Relaxed structures: Fe4Pt3Pd

One point defect at a time was put into Fe4Pt3Pd: Pd-on-Fe antisite; Pt-on-Fe antisite; H interstitial. The perfect cell has 32 atoms. Its lattice was held, and the atoms relaxed.

Fe4Pt3Pd (P4/mmm), spin-polarized, relaxed in r2SCAN:
{"group": "P4/mmm", "cell": {"a": 5.463, "c": 3.715}, "sites": [["Fe", "4j", 0.2504, 0.2504, 0], ["Pd", "1b", 0, 0, 0.5], ["Pt", "1d", 0.5, 0.5, 0.5], ["Pt", "2e", 0, 0.5, 0.5]]}

A neutral Pd-on-Fe antisite in Fe4Pt3Pd (P4/mmm), 32-atom cell, spin-polarized, relaxed in r2SCAN:
{"group": "Imm2", "cell": {"a": 7.725, "b": 14.862, "c": 7.725}, "sites": [["Fe", "2a", 0, 0, 0.2502], ["Fe", "2a", 0, 0, 0.7499], ["Fe", "2b", 0, 0.5, 0.2496], ["Fe", "4c", 0.2484, 0.5, 0.5006], ["Fe", "4c", 0.2498, 0, 0.4991], ["Fe", "4d", 0, 0.2486, 0.7495], ["Fe", "4d", 0, 0.2502, 0.2509], ["Fe", "8e", 0.2495, 0.2499, 0.4997], ["Pd", "2b", 0, 0.5, 0.7524], ["Pd", "4d", 0, 0.1242, 0.9994], ["Pd", "4d", 0, 0.3723, 0.0014], ["Pt", "4d", 0, 0.1242, 0.5006], ["Pt", "4d", 0, 0.3729, 0.4987], ["Pt", "8e", 0.248, 0.1277, 0.2496], ["Pt", "8e", 0.2495, 0.1241, 0.7501]]}

A neutral Pd-on-Fe antisite in Fe4Pt3Pd (P4/mmm), 32-atom cell, spin-polarized, relaxed in PBEsol:
{"group": "Imm2", "cell": {"a": 7.584, "b": 14.865, "c": 7.584}, "sites": [["Fe", "2a", 0, 0, 0.2504], ["Fe", "2a", 0, 0, 0.7494], ["Fe", "2b", 0, 0.5, 0.2504], ["Fe", "4c", 0.2475, 0, 0.5013], ["Fe", "4c", 0.2492, 0, 0.9985], ["Fe", "4d", 0, 0.2491, 0.749], ["Fe", "4d", 0, 0.2501, 0.2511], ["Fe", "8e", 0.2492, 0.2499, 0.5], ["Pd", "2b", 0, 0.5, 0.7518], ["Pd", "4d", 0, 0.1247, 0.9991], ["Pd", "4d", 0, 0.3723, 0.0018], ["Pt", "4d", 0, 0.1246, 0.5008], ["Pt", "4d", 0, 0.3728, 0.4983], ["Pt", "8e", 0.2478, 0.1278, 0.2496], ["Pt", "8e", 0.2493, 0.1246, 0.75]]}

A neutral Pt-on-Fe antisite in Fe4Pt3Pd (P4/mmm), 32-atom cell, spin-polarized, relaxed in r2SCAN:
{"group": "Imm2", "cell": {"a": 7.725, "b": 14.862, "c": 7.725}, "sites": [["Fe", "2a", 0, 0, 0.2505], ["Fe", "2a", 0, 0, 0.75], ["Fe", "2b", 0, 0.5, 0.2499], ["Fe", "4c", 0.2478, 0.5, 0.5008], ["Fe", "4c", 0.2493, 0.5, 0.9984], ["Fe", "4d", 0, 0.2477, 0.7495], ["Fe", "4d", 0, 0.2501, 0.2509], ["Fe", "8e", 0.2494, 0.25, 0.4998], ["Pd", "4d", 0, 0.124, 0.9996], ["Pd", "4d", 0, 0.3717, 0.0014], ["Pt", "2b", 0, 0.5, 0.7525], ["Pt", "4d", 0, 0.124, 0.5005], ["Pt", "4d", 0, 0.3727, 0.4986], ["Pt", "8e", 0.2481, 0.128, 0.2496], ["Pt", "8e", 0.2496, 0.1239, 0.7501]]}

A neutral Pt-on-Fe antisite in Fe4Pt3Pd (P4/mmm), 32-atom cell, spin-polarized, relaxed in PBEsol:
{"group": "Imm2", "cell": {"a": 7.584, "b": 14.865, "c": 7.584}, "sites": [["Fe", "2a", 0, 0, 0.2505], ["Fe", "2b", 0, 0.5, 0.2508], ["Fe", "2b", 0, 0.5, 0.7491], ["Fe", "4c", 0.2481, 0.5, 0.5008], ["Fe", "4c", 0.2498, 0.5, 0.9986], ["Fe", "4d", 0, 0.2499, 0.251], ["Fe", "4d", 0, 0.2516, 0.7495], ["Fe", "8e", 0.2494, 0.25, 0.4999], ["Pd", "4d", 0, 0.1281, 0.002], ["Pd", "4d", 0, 0.3755, 0.9993], ["Pt", "2a", 0, 0, 0.7516], ["Pt", "4d", 0, 0.1276, 0.498], ["Pt", "4d", 0, 0.3754, 0.5006], ["Pt", "8e", 0.2477, 0.3719, 0.2496], ["Pt", "8e", 0.2493, 0.3755, 0.75]]}

A neutral H interstitial in Fe4Pt3Pd (P4/mmm), 32-atom cell, spin-polarized, relaxed in r2SCAN:
{"group": "I4/mmm", "cell": {"a": 7.725, "c": 14.862}, "sites": [["Fe", "8i", 0, 0.2506, 0], ["Fe", "8j", 0, 0.2556, 0.5], ["Fe", "16n", 0, 0.2508, 0.2498], ["H", "2b", 0, 0, 0.5], ["Pd", "4e", 0, 0, 0.1247], ["Pd", "4e", 0, 0, 0.3732], ["Pt", "8g", 0, 0.5, 0.1254], ["Pt", "16m", 0.2496, 0.2496, 0.1253]]}

A neutral H interstitial in Fe4Pt3Pd (P4/mmm), 32-atom cell, spin-polarized, relaxed in PBEsol:
{"group": "I4/mmm", "cell": {"a": 7.584, "c": 14.865}, "sites": [["Fe", "8i", 0, 0.2506, 0], ["Fe", "8j", 0, 0.2543, 0.5], ["Fe", "16n", 0, 0.2515, 0.2497], ["H", "2b", 0, 0, 0.5], ["Pd", "4e", 0, 0, 0.1251], ["Pd", "4e", 0, 0, 0.3723], ["Pt", "8g", 0, 0.5, 0.1251], ["Pt", "16m", 0.2497, 0.2497, 0.1253]]}
